Relaxed structures: Nd2MnReSn2

Hydrostatic pressure was applied to Nd2MnReSn2. The atoms and the lattice relaxed at each pressure.

Nd2MnReSn2 (P-4m2), spin-polarized, unstable to distortion according to a learned potential, relaxed in r2SCAN (VASP) (doubtful):
{"group": "P-4m2", "cell": {"a": 4.514, "c": 7.242}, "sites": [["Mn", "1b", 0.5, 0.5, 0], ["Nd", "2g", 0, 0.5, 0.3066], ["Re", "1a", 0, 0, 0], ["Sn", "2g", 0, 0.5, 0.7811]]}

Nd2MnReSn2 (P-4m2), at 1.5 GPa, spin-polarized, relaxed in PBEsol (VASP):
{"group": "P-4m2", "cell": {"a": 4.396, "c": 7.094}, "sites": [["Mn", "1b", 0.5, 0.5, 0], ["Nd", "2g", 0, 0.5, 0.3067], ["Re", "1a", 0, 0, 0], ["Sn", "2g", 0, 0.5, 0.7773]]}
